Crystal record: NbZn2Tl (P4/mmm)

This crystal was derived from NbZn2Al (P4/mmm) by replacing Al by Tl.

VASP relaxed the cell in PBEsol, with PBE PAW potentials (Zn, Nb_sv, Tl_d), a 500 eV cutoff, Gaussian smearing of 0.1 eV. A copy was also relaxed with the hybrid HSE06 (VASP), the machine-learned potential PET-MAD-S 1.6 and r2SCAN (GPAW).

Computing times, on virtual CPUs of a shared Intel Xeon server
Method | k-points | One run
PBEsol (VASP) | 10×10×10 | not given
r2SCAN (GPAW) | 10×10×10 | 3.9 min on 6 CPUs
MS-B86bl (VASP) | 10×10×10 | not given
HSE06 (VASP) | 8×8×8 | not given
PET-MAD-S 1.6 | n/a | under 1 s on 1 CPU
PBEsol+DMFT (w2dynamics) | 14×14×14 | not given
One run is the wall time to compute the 4-atom cell from scratch, at fixed geometry with those k-points, plus any analysis of its bands, orbitals and charges, which differs between methods. HSE06 (VASP) takes its exact exchange from every second k-point along each axis. DMFT's k-points and times are for primitive cells, which can have fewer atoms, and one run covers its bands and all the iterations of its loop.

HSE06 tends to make a metal's bands too wide and its moments too large, so a GGA is often nearer to measurement. The density of states is a broadened average over interpolated bands, and can be 20% or more from the value at the Fermi level itself.

The crystal is tetragonal (P4/mmm). Its primitive cell in POSCAR format:
NbZn2Tl
1.0
4.0979 0 0
0 4.0979 0
0 0 4.0035
Tl Zn Nb
1 2 1
Direct
0.5 0.5 0
0 0.5 0.5
0.5 0 0.5
0 0 0

Formation energy (eV/atom): PBEsol gives 0.068, HSE06 gives 0.047, PET-MAD-S 1.6 gives 0.035
Volume per atom (Å³): PBEsol gives 16.81, HSE06 gives 17.23, PET-MAD-S 1.6 gives 17.20, r2SCAN gives 17.13
Bulk modulus (GPa): PBEsol gives 125, PET-MAD-S 1.6 gives 111, r2SCAN gives 122
Density of states at E_F (states/eV per atom): PBEsol gives 0.26, HSE06 gives 0.18, r2SCAN gives 0.22
Shear modulus (GPa): PBEsol gives 67, PET-MAD-S 1.6 gives 55, r2SCAN gives 66
Debye temperature from elasticity (K): PBEsol gives 325, PET-MAD-S 1.6 gives 296, r2SCAN gives 325
Highest phonon at Γ (cm⁻¹): PBEsol gives 209, PET-MAD-S 1.6 gives 208

It has no band gap in PBEsol, and the states at the Fermi level are mainly Nb d. It has none in HSE06 either. Dynamical mean-field theory (PBEsol+DMFT in w2dynamics; U = 3 eV and J = 0.48 eV on Nb d) describes the paramagnet at 600 K. Such results depend on U and J. The paramagnet is a Fermi liquid. It has a mass enhancement of 1.1 and no large unscreened d moment.

At 0 K, PBEsol finds no imaginary vibration at the zone centre. In PBEsol it is unstable against its elements.